Relaxed structures: Sc3Pd2Zn

Films of Sc3Pd2Zn with (110) faces were cut to different thicknesses. Each has the bulk's composition, and bare surfaces. The in-plane lattice was held at the bulk's, and all atoms relaxed.

Sc3Pd2Zn (P4/mmm), relaxed in r2SCAN:
{"group": "P4/mmm", "cell": {"a": 3.317, "c": 9.826}, "sites": [["Pd", "2h", 0.5, 0.5, 0.1659], ["Sc", "1a", 0, 0, 0], ["Sc", "2g", 0, 0, 0.3302], ["Zn", "1d", 0.5, 0.5, 0.5]]}

Sc3Pd2Zn (P4/mmm), relaxed in PBEsol:
{"group": "P4/mmm", "cell": {"a": 3.292, "c": 9.72}, "sites": [["Pd", "2h", 0.5, 0.5, 0.1656], ["Sc", "1a", 0, 0, 0], ["Sc", "2g", 0, 0, 0.3306], ["Zn", "1d", 0.5, 0.5, 0.5]]}

The (110) surface of Sc3Pd2Zn (P4/mmm), 4.7 Å film, relaxed in r2SCAN:
12
Lattice="9.8256 0 0 0 4.6917 0 0 0 15.328" pbc="T T F"
Sc 0 2.346 6.508
Sc 3.211 2.346 6.467
Sc 6.614 2.346 6.467
Zn 4.913 0 6.627
Pd 1.675 0 6.733
Pd 8.15 0 6.733
Pd 1.675 2.346 8.595
Pd 8.15 2.346 8.595
Zn 4.913 2.346 8.701
Sc 0 0 8.82
Sc 3.211 0 8.861
Sc 6.614 0 8.861

The (110) surface of Sc3Pd2Zn (P4/mmm), 4.7 Å film, relaxed in PBEsol:
12
Lattice="9.7198 0 0 0 4.6559 0 0 0 15.328" pbc="T T F"
Sc 0 2.328 6.501
Sc 3.177 2.328 6.466
Sc 6.543 2.328 6.466
Pd 1.655 0 6.744
Zn 4.86 0 6.651
Pd 8.065 0 6.744
Pd 1.655 2.328 8.584
Pd 8.065 2.328 8.584
Zn 4.86 2.328 8.677
Sc 0 0 8.827
Sc 3.177 0 8.862
Sc 6.543 0 8.862

The (110) surface of Sc3Pd2Zn (P4/mmm), 7.0 Å film, relaxed in r2SCAN:
18
Lattice="9.8256 0 0 0 4.6917 0 0 0 17.656" pbc="T T F"
Zn 4.913 0 6.515
Sc 0 2.346 6.499
Sc 3.239 2.346 6.46
Sc 6.587 2.346 6.46
Pd 1.661 0 6.705
Pd 8.165 0 6.705
Sc 0 0 8.828
Sc 3.253 0 8.828
Sc 6.572 0 8.828
Pd 1.641 2.346 8.828
Zn 4.913 2.346 8.828
Pd 8.185 2.346 8.828
Pd 1.661 0 10.951
Pd 8.165 0 10.951
Zn 4.913 0 11.141
Sc 0 2.346 11.157
Sc 3.239 2.346 11.196
Sc 6.587 2.346 11.196

The (110) surface of Sc3Pd2Zn (P4/mmm), 7.0 Å film, relaxed in PBEsol:
18
Lattice="9.7198 0 0 0 4.6559 0 0 0 17.656" pbc="T T F"
Zn 4.86 0 6.543
Sc 0 2.328 6.511
Sc 3.197 2.328 6.479
Sc 6.523 2.328 6.479
Pd 1.641 0 6.715
Pd 8.079 0 6.715
Sc 0 0 8.828
Sc 3.224 0 8.828
Sc 6.496 0 8.828
Pd 1.622 2.328 8.828
Zn 4.86 2.328 8.828
Pd 8.098 2.328 8.828
Pd 1.641 0 10.941
Pd 8.079 0 10.941
Zn 4.86 0 11.113
Sc 0 2.328 11.145
Sc 3.197 2.328 11.177
Sc 6.523 2.328 11.177

The (110) surface of Sc3Pd2Zn (P4/mmm), 9.3 Å film, relaxed in r2SCAN:
24
Lattice="9.8256 0 0 0 4.6917 0 0 0 19.984" pbc="T T F"
Sc 3.243 2.346 6.429
Sc 6.582 2.346 6.429
Zn 4.913 0 6.507
Sc 0 2.346 6.487
Pd 1.651 0 6.719
Pd 8.175 0 6.719
Sc 0 0 8.849
Sc 3.26 0 8.833
Sc 6.566 0 8.833
Pd 1.638 2.346 8.757
Zn 4.913 2.346 8.762
Pd 8.188 2.346 8.757
Sc 0 2.346 11.135
Pd 1.638 0 11.227
Zn 4.913 0 11.222
Pd 8.188 0 11.227
Sc 3.26 2.346 11.151
Sc 6.566 2.346 11.151
Pd 1.651 2.346 13.265
Pd 8.175 2.346 13.265
Sc 0 0 13.497
Zn 4.913 2.346 13.477
Sc 3.243 0 13.555
Sc 6.582 0 13.555

The (110) surface of Sc3Pd2Zn (P4/mmm), 9.3 Å film, relaxed in PBEsol:
24
Lattice="9.7198 0 0 0 4.6559 0 0 0 19.984" pbc="T T F"
Sc 0 2.328 6.499
Sc 3.203 2.328 6.455
Sc 6.517 2.328 6.455
Zn 4.86 0 6.551
Pd 1.631 0 6.741
Pd 8.089 0 6.741
Sc 3.228 0 8.85
Sc 6.492 0 8.85
Pd 1.617 2.328 8.756
Zn 4.86 2.328 8.765
Pd 8.103 2.328 8.756
Sc 0 0 8.865
Sc 0 2.328 11.119
Sc 3.228 2.328 11.134
Sc 6.492 2.328 11.134
Pd 1.617 0 11.228
Zn 4.86 0 11.219
Pd 8.103 0 11.228
Pd 1.631 2.328 13.243
Pd 8.089 2.328 13.243
Zn 4.86 2.328 13.433
Sc 0 0 13.485
Sc 3.203 0 13.529
Sc 6.517 0 13.529
